Computed properties of ZrPbPtS6 (P3m1)

This crystal was modelled from ZrSnPtS6 (P3m1; itself made from PtS2 by substitution) by replacing Sn by Pb.

Method
r2SCAN+rVV10: meta-GGA DFT (our DFT code), gave the structure
HSE06: hybrid DFT (VASP), at the r2SCAN+rVV10 geometry
rVV10: plane-wave DFT (our DFT code), relaxed for itself

Computing times, on virtual CPUs of a shared AMD EPYC server
Method | k-points | One run
r2SCAN+rVV10 (our DFT code) | 11×11×2 | 71 s on 1 CPU
rVV10 (our DFT code) | 11×11×2 | 44 s on 1 CPU
r2SCAN+rVV10+SOC (our DFT code) | 11×11×2 | 85 s on 2 CPUs
mTASK (VASP) | 11×11×2 | not given
HSE06 (VASP) | 6×6×1 | not given
DD-RSH-CAM (our DFT code) | 6×6×1 | 55 s on 1 CPU
One run is the wall time to compute the 9-atom cell from scratch, at fixed geometry with those k-points, plus any analysis of its bands, orbitals and charges, which differs between methods. One run of DD-RSH-CAM (our DFT code) leaves out the run for its permittivity.

Spin-orbit coupling is left out of the properties listed below, though the crystal holds Pb and Pt. The formation energy's elemental references include the S8 molecule.

Structure
The crystal is trigonal (P3m1). Its primitive cell in fractional coordinates:
a, b, c = 3.664, 3.664, 16.895 Å; α, β, γ = 90°, 90°, 120°
S 0.6667 0.3333 0.2646
S 0.3333 0.6667 0.1041
S 0.6667 0.3333 0.5705
S 0.3333 0.6667 0.4027
S 0.6667 0.3333 0.9163
S 0.3333 0.6667 0.7419
Zr 0 0 0.6563
Pb 0 0 0.0101
Pt 0 0 0.3336

Zr has 6 S at 2.56 Å; Pt has 6 S at 2.42 Å; Pb has 6 S at 2.64 to 2.65 Å.

Properties
Band gap (eV): r2SCAN+rVV10 gives 0.41, HSE06 gives 0.81, rVV10 gives 0.14
Formation energy (eV/atom): r2SCAN+rVV10 gives −0.834, rVV10 gives −0.742
Volume per atom (Å³): r2SCAN+rVV10 gives 21.83, rVV10 gives 22.31
Bulk modulus (GPa): rVV10 gives 43
Harmonic-mean electron mass (m_e): r2SCAN+rVV10 gives 0.572
Harmonic-mean hole mass (m_e): r2SCAN+rVV10 gives 1.92

In r2SCAN+rVV10 the gap is indirect; the valence edge is mainly S p; the conduction edge is mainly S p and Pb s.

Stability
At 0 K, r2SCAN+rVV10 finds no imaginary vibration at the zone centre.